Relaxed structures from a DFT study of interstitial Mg in MoSi2 (P6222)

They can include metastable forms and reference structures, such as a clean host or a free molecule. Learned potentials proposed many of the starting structures, and made any amorphous part.

A periodic cell (MgMo24Si48, charge +2), relaxed in r2SCAN:
73
Lattice="0 -7.9397 -6.5772 0 -7.9397 6.5772 -9.1679 0 -6.5772" pbc="T T T"
Si -8.068 -8.633 -10.922
Mo -8.095 -6.024 -10.798
Mo -8.075 -9.958 -8.757
Si -5.727 -8.661 -8.743
Si -8.071 -7.354 -8.716
Mo -5.739 -6.005 -8.723
Si -8.009 -4.661 -8.699
Si -6.79 -11.798 -7.717
Si -4.6 -9.297 -6.563
Mo -2.288 -7.976 -6.551
Si -4.569 -6.688 -6.555
Si -6.9 -5.3 -6.582
Mo -4.581 -4.005 -6.556
Si -6.869 -2.705 -6.576
Mo -6.875 -7.955 -6.527
Mo -9.165 -4.007 -6.533
Mg -6.844 -13.554 -6.302
Si -7.101 -10.322 -6.181
Si -5.766 -4.718 -4.464
Si -3.425 -11.285 -4.35
Mo -1.169 -9.964 -4.365
Si -3.443 -8.632 -4.37
Si -1.151 -7.327 -4.352
Mo -8.025 -6.007 -4.393
Mo -3.422 -5.988 -4.38
Si -3.374 -3.357 -4.409
Si -8 -3.307 -4.403
Mo -5.718 -2.004 -4.396
Si -5.729 -15.259 -4.348
Si -5.707 -12.572 -4.288
Si -8.063 -11.377 -4.277
Mo -5.699 -9.925 -4.299
Si -8.07 -8.596 -4.303
Si -5.687 -7.327 -4.349
Si -1.17 -4.672 -4.341
Si -5.228 -3.418 -2.553
Si -8.354 -4.699 -2.407
Si -3.494 -15.279 -2.165
Mo -1.179 -13.947 -2.173
Si -3.432 -12.608 -2.161
Si -1.246 -11.26 -2.159
Mo -8.036 -9.971 -2.181
Mo -3.434 -9.963 -2.158
Si -5.695 -8.619 -2.152
Si -1.147 -8.627 -2.182
Si -3.46 -7.334 -2.186
Mo -5.684 -5.969 -2.212
Si -1.15 -3.342 -2.156
Mo -3.38 -1.988 -2.187
Si -5.763 -11.299 -2.146
Si -8.019 -7.301 -2.122
Mo -1.166 -6.003 -2.133
Si -3.293 -4.729 -2.129
Si -2.307 -13.237 0.028
Mo -0.023 -11.901 0.03
Si -2.29 -10.633 0.024
Si -4.582 -9.285 0.017
Si -0.091 -9.228 0.014
Mo -6.882 -8.103 0.03
Mo -2.302 -7.972 0.028
Si -4.544 -6.705 0.008
Si -0.005 -6.674 0.031
Mo -4.533 -3.978 0.027
Si -2.282 -2.703 0.031
Si -0.015 -1.353 0.029
Si -0.009 -14.631 0.055
Si -2.296 -5.308 0.057
Mo -1.156 -9.952 2.215
Si -3.455 -8.605 2.21
Si -1.155 -7.335 2.218
Mo -3.439 -5.998 2.227
Si -1.197 -4.648 2.204
Si -1.097 -8.621 4.414

A periodic cell (MgMo24Si48), relaxed in r2SCAN:
73
Lattice="0 -7.9397 -6.5772 0 -7.9397 6.5772 -9.1679 0 -6.5772" pbc="T T T"
Si -8.059 -8.64 -10.925
Mo -8.087 -9.917 -8.761
Si -5.727 -8.672 -8.741
Si -8.064 -7.352 -8.72
Mo -5.734 -6.001 -8.728
Si -8.006 -4.668 -8.705
Si -6.66 -11.641 -7.752
Si -4.606 -9.317 -6.563
Si -4.573 -6.691 -6.553
Si -6.908 -5.302 -6.583
Mo -4.595 -4.015 -6.554
Si -6.876 -2.715 -6.561
Mo -2.29 -7.98 -6.546
Mo -6.878 -7.937 -6.515
Mo -9.15 -4.003 -6.528
Mg -6.89 -13.488 -6.384
Si -7.183 -10.323 -6.17
Si -5.79 -4.726 -4.467
Si -5.736 -15.245 -4.354
Si -3.431 -11.291 -4.356
Mo -1.171 -9.96 -4.355
Si -3.455 -8.638 -4.374
Si -1.151 -7.329 -4.352
Mo -8.053 -5.988 -4.379
Mo -3.415 -5.997 -4.371
Si -3.354 -3.358 -4.42
Mo -5.699 -1.999 -4.405
Si -5.72 -12.577 -4.331
Si -8.078 -11.389 -4.284
Mo -5.722 -9.909 -4.296
Si -8.083 -8.588 -4.303
Si -5.69 -7.332 -4.349
Si -1.165 -4.682 -4.35
Si -7.995 -3.337 -4.344
Mo -8.074 -13.976 -4.233
Si -5.135 -3.473 -2.604
Si -8.261 -4.748 -2.279
Si -3.489 -15.276 -2.163
Mo -1.185 -13.939 -2.156
Si -3.437 -12.604 -2.163
Si -5.776 -11.305 -2.16
Si -1.237 -11.275 -2.173
Mo -8.048 -9.984 -2.176
Mo -3.447 -9.963 -2.162
Si -5.707 -8.626 -2.155
Si -1.153 -8.622 -2.181
Si -3.474 -7.347 -2.183
Mo -5.707 -6.005 -2.225
Si -1.147 -3.342 -2.156
Mo -3.353 -1.972 -2.189
Si -8.026 -7.315 -2.122
Mo -1.153 -6.006 -2.14
Si -3.275 -4.772 -2.109
Si -2.322 -13.235 0.033
Mo -0.106 -11.906 0.017
Si -2.292 -10.642 0.009
Si -4.589 -9.281 0.017
Si -0.115 -9.233 0.005
Mo -6.888 -8.091 0.033
Mo -2.31 -7.964 0.031
Si -4.558 -6.693 0.014
Si -0.003 -6.675 0.033
Mo -4.471 -3.999 0.023
Si -2.271 -2.71 0.034
Si -0.015 -1.355 0.035
Si -0.027 -14.625 0.063
Si -2.275 -5.304 0.069
Mo -1.162 -9.942 2.216
Si -3.457 -8.596 2.208
Si -1.16 -7.323 2.228
Mo -3.429 -5.991 2.232
Si -1.177 -4.647 2.218
Si -1.101 -8.618 4.417

A periodic cell (MgMo24Si48, charge +1, atomic moments summing to 0.8 μB), relaxed in r2SCAN:
73
Lattice="0 -7.9397 -6.5772 0 -7.9397 6.5772 -9.1679 0 -6.5772" pbc="T T T"
Si -8.063 -8.64 -10.922
Mo -8.082 -9.937 -8.758
Si -5.726 -8.655 -8.744
Si -8.072 -7.35 -8.719
Mo -5.734 -6.002 -8.723
Si -8.007 -4.662 -8.704
Si -6.752 -11.753 -7.723
Si -4.598 -9.302 -6.562
Si -4.571 -6.688 -6.555
Si -6.901 -5.297 -6.58
Mo -4.587 -4.009 -6.552
Si -6.873 -2.708 -6.57
Mo -2.289 -7.977 -6.549
Mo -6.878 -7.949 -6.523
Mo -9.161 -4.004 -6.533
Mg -6.839 -13.541 -6.322
Si -7.136 -10.32 -6.184
Si -5.768 -4.718 -4.456
Si -5.733 -15.251 -4.352
Si -3.427 -11.287 -4.354
Mo -1.17 -9.963 -4.363
Si -3.448 -8.634 -4.37
Si -5.688 -7.327 -4.35
Si -1.15 -7.328 -4.353
Mo -8.039 -5.998 -4.388
Mo -3.415 -5.995 -4.378
Si -3.369 -3.362 -4.407
Si -8 -3.32 -4.382
Mo -5.706 -2.005 -4.397
Si -5.705 -12.571 -4.297
Si -8.066 -11.379 -4.285
Mo -5.712 -9.918 -4.3
Si -8.076 -8.595 -4.306
Si -1.165 -4.677 -4.343
Mo -8.081 -13.971 -4.23
Si -5.207 -3.432 -2.554
Si -8.324 -4.711 -2.361
Si -3.489 -15.277 -2.164
Mo -1.175 -13.939 -2.167
Si -3.433 -12.605 -2.161
Si -1.242 -11.266 -2.164
Mo -8.042 -9.978 -2.181
Mo -3.438 -9.963 -2.16
Si -5.698 -8.622 -2.156
Si -1.149 -8.625 -2.181
Si -3.462 -7.338 -2.186
Mo -5.696 -5.993 -2.217
Si -1.15 -3.343 -2.157
Mo -3.377 -1.985 -2.191
Si -5.768 -11.301 -2.15
Si -8.021 -7.309 -2.124
Mo -1.164 -6.002 -2.134
Si -3.298 -4.74 -2.127
Si -2.312 -13.235 0.031
Mo -0.059 -11.909 0.026
Si -2.291 -10.638 0.02
Si -4.584 -9.286 0.016
Si -0.098 -9.233 0.01
Mo -6.886 -8.095 0.029
Mo -2.306 -7.97 0.031
Si -4.543 -6.706 0.007
Si -0.006 -6.675 0.03
Mo -4.505 -3.987 0.028
Si -2.28 -2.705 0.03
Si -0.016 -1.354 0.029
Si -0.014 -14.628 0.056
Si -2.291 -5.303 0.056
Mo -1.158 -9.95 2.214
Si -3.455 -8.601 2.208
Si -1.157 -7.331 2.221
Mo -3.432 -5.995 2.228
Si -1.187 -4.647 2.208
Si -1.101 -8.62 4.415

A periodic cell (MgMo24Si48, charge +2), relaxed in r2SCAN:
73
Lattice="0 -7.9397 -6.5772 0 -7.9397 6.5772 -9.1679 0 -6.5772" pbc="T T T"
Si -8.057 -8.606 -10.918
Si -8.069 -7.304 -8.757
Mo -8.047 -9.93 -8.747
Si -5.733 -8.613 -8.744
Mo -5.744 -5.965 -8.739
Si -8.012 -4.649 -8.707
Si -6.867 -10.669 -6.603
Mo -6.879 -7.943 -6.596
Si -9.146 -6.63 -6.593
Si -6.877 -2.689 -6.553
Si -6.893 -13.202 -6.496
Mo -4.605 -11.941 -6.528
Si -4.609 -9.246 -6.543
Si -4.611 -6.642 -6.523
Si -6.896 -5.27 -6.548
Mo -4.602 -3.988 -6.546
Si -9.148 -1.33 -6.495
Mo -2.369 -7.905 -6.403
Si -7.869 -9.087 -4.746
Si -3.427 -11.269 -4.357
Mo -5.706 -9.969 -4.379
Mo -8.055 -5.92 -4.386
Si -5.77 -4.625 -4.361
Si -1.216 -4.643 -4.361
Si -8.018 -3.311 -4.38
Si -3.46 -3.347 -4.358
Mo -5.759 -2.002 -4.373
Si -5.71 -15.248 -4.332
Mo -8.053 -13.914 -4.34
Si -5.761 -12.575 -4.331
Si -8.049 -11.414 -4.318
Mo -1.164 -9.932 -4.336
Si -3.52 -8.589 -4.322
Si -5.787 -7.303 -4.349
Si -1.167 -7.299 -4.302
Mo -3.497 -5.947 -4.324
Si -8.993 -7.949 -3.314
Mo -1.139 -13.868 -2.162
Si -3.441 -12.561 -2.151
Si -5.769 -11.272 -2.15
Si -1.21 -11.26 -2.151
Mo -7.995 -9.97 -2.171
Mo -3.475 -9.941 -2.156
Si -5.759 -8.608 -2.16
Si -1.172 -8.595 -2.189
Si -3.511 -7.301 -2.16
Mo -1.173 -5.969 -2.16
Mo -5.741 -5.949 -2.151
Si -3.448 -4.632 -2.159
Si -8.02 -4.528 -2.191
Si -1.199 -3.379 -2.184
Si -5.757 -3.325 -2.184
Mo -3.573 -2.057 -2.163
Si -3.5 -15.238 -2.127
Si -7.903 -6.907 -1.775
Si -0.102 -9.27 -0.079
Si -2.345 -13.223 0.04
Mo -0.018 -11.933 0.03
Si -2.322 -10.645 0.033
Si -4.607 -9.247 0.035
Mo -2.328 -7.959 -0.001
Si -4.596 -6.647 0.041
Si -2.326 -5.243 0.011
Mo -0.029 -3.977 0.027
Si -2.298 -2.652 0.031
Si -0.113 -14.589 0.131
Mo -6.854 -7.95 0.1
Si -1.351 -7.038 1.995
Mo -1.137 -9.968 2.168
Si -3.454 -8.62 2.249
Mo -3.476 -5.949 2.228
Si -1.169 -4.557 2.232
Mg -1.405 -8.795 4.65

A periodic cell (MgMo24Si48, charge +1, atomic moments summing to 0.8 μB), relaxed in r2SCAN:
73
Lattice="0 -7.9397 -6.5772 0 -7.9397 6.5772 -9.1679 0 -6.5772" pbc="T T T"
Si -8.037 -8.576 -11.029
Mo -7.997 -9.956 -8.888
Si -8 -7.312 -8.877
Si -5.703 -8.588 -8.821
Mo -5.714 -5.938 -8.838
Si -8.01 -4.621 -8.827
Mg -9.121 -6.331 -6.863
Mo -9.157 -11.94 -6.651
Si -4.556 -6.635 -6.664
Si -9.163 -14.575 -6.604
Si -6.864 -13.191 -6.629
Si -6.867 -10.577 -6.628
Si -4.575 -9.231 -6.637
Mo -6.782 -7.949 -6.62
Mo -2.273 -7.927 -6.642
Si -6.838 -5.233 -6.615
Mo -9.162 -3.83 -6.619
Si -6.849 -2.648 -6.624
Si -9.167 -1.286 -6.618
Si -9.036 -8.144 -5.491
Mo -8.014 -13.872 -4.457
Si -1.124 -7.267 -4.482
Si -5.584 -7.186 -4.478
Mo -3.442 -5.932 -4.472
Si -1.174 -4.578 -4.461
Si -5.716 -15.213 -4.44
Si -5.765 -12.539 -4.435
Si -3.384 -11.26 -4.441
Si -8.015 -11.212 -4.442
Mo -5.657 -9.948 -4.425
Mo -1.154 -9.892 -4.433
Si -3.424 -8.586 -4.446
Mo -7.972 -5.947 -4.388
Si -5.739 -4.596 -4.418
Si -7.983 -3.31 -4.447
Si -3.436 -3.314 -4.418
Mo -5.721 -1.972 -4.445
Si -7.494 -8.496 -4.055
Mo -1.203 -5.903 -2.379
Si -1.198 -11.284 -2.304
Mo -3.442 -9.927 -2.254
Si -1.166 -8.489 -2.334
Si -3.452 -7.26 -2.253
Si -7.962 -4.608 -2.255
Si -1.187 -3.298 -2.255
Si -3.48 -15.23 -2.239
Mo -1.157 -13.873 -2.218
Si -3.434 -12.548 -2.248
Si -5.746 -11.266 -2.238
Mo -7.989 -9.937 -2.211
Si -5.642 -8.577 -2.2
Mo -5.694 -5.939 -2.228
Si -3.426 -4.606 -2.249
Si -5.738 -3.304 -2.228
Mo -3.451 -1.976 -2.241
Si -8.063 -7.22 -2.144
Si -0.28 -9.581 -0.441
Si -2.305 -13.203 -0.059
Si -4.573 -6.64 -0.057
Si -2.302 -5.241 -0.086
Si -2.281 -2.639 -0.058
Mo -4.585 -11.901 -0.05
Si -2.378 -10.653 -0.04
Si -4.583 -9.238 -0.049
Mo -2.321 -7.973 -0.046
Mo -6.865 -7.927 -0.044
Mo -4.57 -3.959 -0.034
Si -3.504 -8.614 2.144
Mo -3.454 -5.939 2.13
Si -1.124 -4.627 2.1
Mo -1.191 -9.939 2.15
Si -1.414 -7.215 2.327
Si -1.109 -8.612 4.352

A periodic cell (MgMo24Si48), relaxed in r2SCAN:
73
Lattice="0 -7.9397 -6.5772 0 -7.9397 6.5772 -9.1679 0 -6.5772" pbc="T T T"
Si -7.973 -8.4 -10.873
Mo -8.088 -9.825 -8.764
Si -5.697 -8.554 -8.77
Si -7.971 -4.609 -8.753
Si -8.049 -7.255 -8.704
Mo -5.721 -5.947 -8.745
Si -6.763 -2.664 -6.676
Si -4.595 -9.272 -6.57
Mo -6.862 -7.941 -6.558
Si -4.568 -6.667 -6.572
Si -9.158 -6.649 -6.562
Si -9.16 -14.594 -6.507
Si -6.758 -13.216 -6.479
Si -6.901 -10.59 -6.535
Mo -2.286 -7.915 -6.542
Si -6.889 -5.27 -6.55
Mo -4.514 -11.933 -6.426
Si -8.184 -2.708 -4.815
Si -5.523 -4.777 -4.486
Si -5.656 -15.21 -4.371
Mo -7.995 -13.869 -4.351
Si -7.99 -11.258 -4.362
Mo -5.73 -9.921 -4.357
Mo -1.214 -9.871 -4.394
Si -8.044 -8.611 -4.391
Si -3.474 -8.591 -4.369
Si -5.713 -7.345 -4.373
Mo -8.038 -6.035 -4.412
Mo -3.414 -5.971 -4.362
Mo -5.708 -1.937 -4.44
Si -5.723 -12.554 -4.324
Si -3.369 -11.267 -4.338
Si -1.135 -7.279 -4.341
Si -1.178 -4.614 -4.344
Si -3.423 -3.289 -4.345
Si -7.237 -3.942 -3.383
Si -3.457 -15.227 -2.168
Si -3.378 -12.56 -2.168
Si -5.717 -11.272 -2.212
Si -1.124 -11.247 -2.166
Mo -8.009 -9.929 -2.183
Mo -3.421 -9.925 -2.167
Si -5.682 -8.598 -2.164
Si -1.124 -8.576 -2.164
Si -8.026 -7.393 -2.198
Si -3.447 -7.303 -2.164
Mo -5.71 -6.041 -2.188
Mo -1.151 -5.947 -2.172
Si -1.161 -3.305 -2.181
Mo -3.337 -1.933 -2.175
Mo -1.163 -13.912 -2.148
Si -3.397 -4.637 -2.134
Mg -5.539 -3.204 -2.004
Si -8.116 -5.034 -1.791
Si -0.029 -1.23 -0.05
Si -2.295 -13.215 0.031
Mo -4.562 -11.925 -0.009
Si -2.274 -10.626 0.017
Si -4.555 -9.213 0.013
Si -0.01 -9.245 0.002
Mo -6.863 -7.921 0.029
Mo -2.278 -7.934 0.022
Si -4.532 -6.628 0.023
Si -2.272 -5.269 0.046
Mo -0.006 -3.957 -0.033
Si -2.282 -2.665 0.016
Mo -0.039 -11.927 0.094
Mo -1.137 -9.926 2.193
Si -3.425 -8.572 2.207
Si -1.119 -7.289 2.205
Mo -3.389 -5.96 2.236
Si -1.088 -4.611 2.226
Si -1.143 -8.591 4.373

A periodic cell (MgMo54Si108, charge +2), relaxed in r2SCAN:
163
Lattice="0 0 13.1544 13.7519 0 0 6.876 11.9095 0" pbc="T T T"
Mo 6.862 0.006 0
Si 4.606 1.307 0.015
Si 9.144 1.314 0.023
Si 6.875 2.675 0.005
Si 11.438 2.685 0.022
Mo 4.584 3.976 0
Mo 9.163 3.975 0
Mo 13.748 3.988 0.015
Si 6.871 5.275 0.006
Si 11.454 5.28 0.014
Si 16.041 5.29 0.009
Si 4.578 6.648 0.005
Si 9.169 6.635 0.011
Si 13.748 6.645 0.01
Mo 6.868 7.929 0.003
Mo 11.459 7.937 0.002
Mo 16.031 7.931 0.02
Si 9.177 9.227 0.005
Si 13.746 9.238 0.002
Si 18.327 9.258 0.003
Si 11.466 10.608 0.003
Si 16.009 10.611 0.021
Mo 2.332 0.002 0.056
Mo 11.389 0.048 0.135
Si 13.652 1.31 0.094
Si 2.303 2.712 0.051
Si 6.924 10.583 0.06
Si 3.479 0.656 2.209
Si 8.021 0.656 2.204
Si 12.61 0.653 2.238
Mo 5.734 1.991 2.198
Mo 10.287 2.009 2.223
Mo 14.893 1.993 2.201
Si 3.431 3.331 2.21
Si 8.001 3.323 2.199
Si 12.575 3.33 2.206
Si 5.752 4.622 2.193
Si 10.324 4.623 2.199
Si 14.917 4.628 2.197
Mo 3.439 5.953 2.196
Mo 8.024 5.952 2.193
Mo 12.601 5.957 2.199
Si 5.706 7.285 2.19
Si 10.297 7.283 2.192
Si 14.871 7.291 2.197
Si 8.042 8.58 2.193
Si 12.622 8.588 2.192
Si 17.207 8.59 2.191
Mo 5.73 9.918 2.205
Mo 10.319 9.916 2.197
Mo 14.883 9.925 2.202
Si 8.004 11.26 2.208
Si 12.588 11.257 2.194
Si 17.122 11.265 2.223
Si 19.475 11.264 4.349
Si 1.129 0.65 4.36
Si 5.713 0.654 4.386
Si 10.264 0.657 4.384
Mo 3.44 1.993 4.379
Mo 8.007 1.989 4.395
Mo 12.601 1.986 4.391
Si 5.747 3.325 4.385
Si 10.317 3.331 4.383
Si 14.919 3.329 4.379
Si 3.42 4.625 4.383
Si 7.995 4.62 4.386
Si 12.58 4.627 4.384
Mo 5.725 5.952 4.38
Mo 10.31 5.952 4.385
Mo 14.898 5.957 4.382
Si 8.043 7.28 4.376
Si 12.631 7.289 4.382
Si 17.203 7.288 4.376
Si 5.702 8.579 4.372
Si 10.312 8.578 4.36
Si 14.876 8.587 4.384
Mo 8.022 9.919 4.374
Mo 12.607 9.923 4.384
Mo 17.179 9.919 4.386
Si 10.354 11.254 4.369
Si 14.907 11.257 4.391
Mo 2.322 0.003 6.524
Si 13.79 1.325 6.526
Si 9.194 9.181 6.513
Si 6.806 10.585 6.458
Mo 18.314 11.9 6.545
Mo 6.874 0.007 6.579
Si 4.591 1.305 6.575
Si 9.139 1.302 6.573
Si 2.302 2.687 6.566
Si 6.865 2.67 6.577
Si 11.446 2.703 6.552
Mo 4.582 3.973 6.575
Mo 9.162 3.97 6.587
Mo 13.746 3.986 6.568
Si 6.87 5.266 6.57
Si 11.459 5.282 6.574
Si 16.046 5.28 6.564
Si 4.579 6.626 6.562
Si 9.167 6.617 6.571
Si 13.754 6.639 6.57
Mo 6.881 7.914 6.558
Mo 11.465 7.927 6.569
Mo 16.045 7.936 6.574
Si 13.753 9.235 6.569
Si 18.323 9.209 6.568
Si 11.493 10.611 6.558
Si 16.039 10.61 6.581
Si 8.201 10.762 8.369
Si 12.421 0.919 8.538
Mo 14.892 2.031 8.748
Si 14.924 4.647 8.741
Si 5.697 7.269 8.746
Mo 5.772 9.889 8.717
Mo 10.373 9.89 8.738
Mo 14.885 9.926 8.748
Si 3.439 0.647 8.763
Si 8.037 0.64 8.773
Mo 5.719 1.988 8.777
Mo 10.29 1.998 8.773
Si 3.423 3.332 8.759
Si 7.972 3.321 8.771
Si 12.59 3.398 8.776
Si 5.744 4.617 8.768
Si 10.325 4.624 8.771
Mo 8.023 5.937 8.774
Mo 3.436 5.951 8.765
Mo 12.61 5.957 8.775
Si 10.321 7.268 8.768
Si 14.878 7.297 8.766
Si 8.042 8.438 8.8
Si 12.652 8.58 8.761
Si 17.199 8.568 8.762
Si 17.179 11.242 8.796
Si 12.592 11.263 8.764
Si 7.066 11.906 9.803
Si 14.917 3.437 10.942
Si 5.694 8.529 10.941
Si 5.705 0.643 10.963
Si 10.267 0.648 10.998
Mo 3.46 2.008 10.972
Mo 8.023 1.988 10.96
Mo 12.636 2.033 10.963
Si 5.765 3.329 10.967
Si 10.331 3.337 10.977
Si 3.432 4.636 10.966
Si 8 4.615 10.97
Si 12.576 4.639 10.987
Mo 5.727 5.954 10.958
Mo 10.313 5.95 10.965
Mo 14.894 5.964 10.959
Si 8.049 7.27 10.997
Si 12.623 7.295 10.968
Si 17.186 7.277 10.967
Si 10.302 8.582 10.969
Si 14.866 8.595 10.963
Mo 8.071 9.889 10.953
Mo 12.595 9.921 10.96
Mo 17.071 9.859 10.958
Si 10.32 11.256 10.959
Si 14.893 11.254 10.967
Mg 19.249 11.054 11.204
Si 1.285 1.054 11.337

A periodic cell (MgMo54Si108), relaxed in r2SCAN:
163
Lattice="0 0 13.1544 13.7519 0 0 6.876 11.9095 0" pbc="T T T"
Mo 6.874 0.001 0
Si 4.586 1.301 0.002
Mo 11.467 7.948 0.004
Mo 16.045 7.944 -0.001
Si 13.764 9.248 0
Si 6.86 10.607 0.002
Si 16.044 10.62 0.004
Si 12.428 1.261 1.75
Mo 14.903 2.038 2.125
Si 8.223 11.089 2.069
Si 3.457 0.679 2.215
Si 8.039 0.653 2.187
Mo 5.743 1.986 2.171
Mo 10.226 2.04 2.154
Si 3.43 3.344 2.183
Si 7.978 3.337 2.184
Si 12.618 3.513 2.241
Si 5.751 4.616 2.189
Si 10.307 4.649 2.19
Si 14.942 4.643 2.173
Mo 3.442 5.96 2.189
Mo 8.021 5.951 2.194
Mo 12.609 5.99 2.193
Si 5.705 7.263 2.169
Si 10.304 7.291 2.196
Si 14.887 7.3 2.192
Si 8.048 8.53 2.187
Si 12.655 8.601 2.193
Si 17.207 8.582 2.185
Mo 5.712 9.841 2.166
Mo 10.348 9.91 2.197
Mo 14.912 9.93 2.198
Si 12.594 11.272 2.197
Si 17.208 11.272 2.193
Si 13.392 0.033 3.171
Si 5.731 0.66 4.392
Si 10.319 0.664 4.379
Mo 3.539 2.047 4.384
Mo 8.025 1.991 4.388
Mo 12.537 2.088 4.372
Si 5.756 3.314 4.388
Si 10.323 3.343 4.39
Si 14.928 3.365 4.368
Si 3.436 4.632 4.391
Si 8.001 4.619 4.391
Si 12.572 4.658 4.426
Mo 5.731 5.941 4.385
Mo 10.313 5.967 4.391
Mo 14.898 5.963 4.382
Si 8.057 7.279 4.402
Si 12.628 7.303 4.394
Si 17.199 7.279 4.391
Si 5.728 8.472 4.363
Si 10.302 8.573 4.404
Si 14.869 8.586 4.393
Mo 8.041 9.829 4.379
Mo 12.607 9.928 4.388
Mo 17.157 9.901 4.407
Si 10.357 11.25 4.426
Si 14.927 11.272 4.388
Mg 1.335 0.776 4.556
Si 19.38 10.827 4.757
Mo 6.887 0 6.582
Si 4.614 1.307 6.597
Si 9.17 1.298 6.575
Si 13.713 1.326 6.605
Si 2.29 2.645 6.571
Si 6.882 2.673 6.58
Si 11.454 2.679 6.573
Mo 4.593 3.979 6.599
Mo 9.166 3.976 6.582
Mo 13.759 3.994 6.583
Si 6.879 5.266 6.59
Si 11.457 5.281 6.59
Si 16.05 5.264 6.583
Si 4.588 6.621 6.589
Si 9.172 6.634 6.589
Si 13.758 6.64 6.586
Mo 6.878 7.911 6.602
Mo 11.471 7.94 6.585
Mo 16.044 7.932 6.585
Si 9.197 9.234 6.594
Si 13.755 9.24 6.585
Si 18.33 9.197 6.627
Si 11.481 10.606 6.603
Si 16.025 10.609 6.595
Mo 18.292 11.895 6.635
Si 6.989 10.598 6.659
Mo 9.239 11.894 6.707
Si 12.637 0.647 8.775
Si 3.504 0.65 8.799
Si 8.046 0.655 8.771
Mo 5.746 1.989 8.78
Mo 10.314 1.996 8.772
Mo 14.898 1.997 8.781
Si 3.417 3.321 8.766
Si 8.008 3.325 8.769
Si 12.588 3.332 8.763
Si 5.756 4.622 8.775
Si 10.334 4.63 8.766
Si 14.924 4.627 8.767
Mo 3.44 5.958 8.775
Mo 8.033 5.952 8.781
Mo 12.606 5.963 8.773
Si 5.712 7.286 8.778
Si 10.304 7.292 8.777
Si 14.879 7.292 8.772
Si 8.055 8.585 8.781
Si 12.632 8.592 8.778
Si 17.204 8.583 8.788
Mo 5.748 9.918 8.782
Mo 10.341 9.908 8.797
Mo 14.899 9.924 8.777
Si 8.017 11.263 8.809
Si 12.608 11.258 8.782
Si 17.161 11.255 8.784
Si 1.155 0.644 10.924
Si 10.281 0.661 10.947
Mo 12.613 2 10.946
Si 10.316 3.339 10.93
Si 14.923 3.334 10.95
Si 12.585 4.635 10.949
Si 5.719 0.657 10.967
Mo 3.445 1.992 10.966
Mo 8.02 1.992 10.96
Si 5.752 3.327 10.961
Si 3.424 4.625 10.952
Si 7.994 4.627 10.959
Mo 5.729 5.958 10.957
Mo 10.319 5.965 10.956
Mo 14.906 5.966 10.953
Si 8.049 7.291 10.962
Si 12.633 7.297 10.962
Si 17.21 7.291 10.962
Si 5.713 8.589 10.962
Si 10.304 8.585 10.962
Si 14.883 8.592 10.963
Mo 8.025 9.927 10.971
Mo 12.62 9.927 10.971
Mo 17.19 9.922 10.958
Si 10.36 11.253 10.963
Si 14.918 11.261 10.965
Si 19.515 11.267 10.951
Si 13.839 1.323 13.03
Mo 11.419 0.02 13.093
Si 9.133 1.304 13.132
Si 2.311 2.706 13.142
Si 6.874 2.682 13.146
Si 11.428 2.748 13.08
Mo 4.586 3.981 13.149
Mo 9.162 3.997 13.136
Mo 13.746 4.019 13.13
Si 6.875 5.278 13.146
Si 11.461 5.306 13.143
Si 16.05 5.292 13.14
Si 4.583 6.638 13.144
Si 9.171 6.637 13.149
Si 13.76 6.654 13.144
Mo 6.883 7.926 13.148
Si 9.179 9.225 13.137
Si 18.332 9.235 13.145
Mo 9.189 11.9 13.125
Si 11.484 10.61 13.152
